Relaxed structures: TaNbRu2

In TaNbRu2, every Nb atom was replaced by Ti or W. Each began in the structure of TaNbRu2, and the atoms and the lattice relaxed within its symmetry.

TaNbRu2 (Pmmm), unstable to distortion according to a learned potential, relaxed in PBE (VASP):
{"group": "Pmmm", "cell": {"a": 3.06, "b": 3.403, "c": 6.134}, "sites": [["Nb", "1f", 0.5, 0.5, 0], ["Ru", "2q", 0, 0, 0.2525], ["Ta", "1h", 0.5, 0.5, 0.5]]}
